Computed properties of Cs2AuCdI (P4/nmm)

Cs2AuCdI was derived from Cs2AuCdCl (P4/nmm) by replacing Cl by I.

Our DFT code relaxed the cell in r2SCAN, with our DFT code's soft PAW datasets, plane waves to 500 eV, Gaussian smearing of 0.1 eV. A copy was also relaxed with the hybrid HSE06 (our DFT code) and PBEsol (our DFT code).

Computing times, on virtual CPUs of a shared AMD EPYC server
Method | k-points | One run
r2SCAN (our DFT code) | 6×6×2 | 78 s on 1 CPU
r2SCAN (VASP) | 6×6×2 | not given
PBEsol (our DFT code) | 6×6×2 | 50 s on 1 CPU
r2SCAN-L (VASP) | 6×6×2 | not given
r2SCAN+D3(BJ)-ATM+SOC (our DFT code) | 6×6×2 | 58 s on 4 CPUs
HSE06 (our DFT code) | 6×6×2 | 54 s on 8 CPUs
HISS (our DFT code) | 6×6×2 | 62 s on 8 CPUs
One run is the wall time to compute the 10-atom cell from scratch, at fixed geometry with those k-points, plus any analysis of its bands, orbitals and charges, which differs between methods.

The formation energy's elemental references include the I2 molecule. HSE06 tends to make a metal's bands too wide and its moments too large, so a GGA is often nearer to measurement. The density of states is a broadened average over interpolated bands, and can be 20% or more from the value at the Fermi level itself.

The crystal is tetragonal (P4/nmm). Its primitive cell in extended XYZ format, in Å:
10
Lattice="5.3144 0 0 0 5.3144 0 0 0 16.5046" pbc="T T T"
I 2.657 0 6.514
I 0 2.657 9.99
Cd 0 0 0
Cd 2.657 2.657 0
Cs 2.657 0 2.605
Cs 0 2.657 13.9
Cs 2.657 0 10.387
Cs 0 2.657 6.117
Au 2.657 0 15.474
Au 0 2.657 1.031

At 0 K, r2SCAN finds no imaginary vibration at the zone centre, though local-orbital PBEsol in the program SIESTA finds a vibration that is very soft or unstable.

Property | r2SCAN | HSE06 | PBEsol
Formation energy (eV/atom) | −0.881 | −0.792 | −0.756
Volume per atom (Å³) | 46.61 | 49.02 | 44.87
Bulk modulus (GPa) | n/a | n/a | 7
Density of states at E_F (states/eV per atom) | 0.28 | 0.26 | 0.29
Shear modulus (GPa) | n/a | n/a | 5
Highest phonon at Γ (cm⁻¹) | 121 | 120 | 133

It has no band gap in r2SCAN. It has none in HSE06 or HISS either. Local-orbital PBEsol in the program SIESTA disagrees on the volume per atom, giving 39.86 Å³.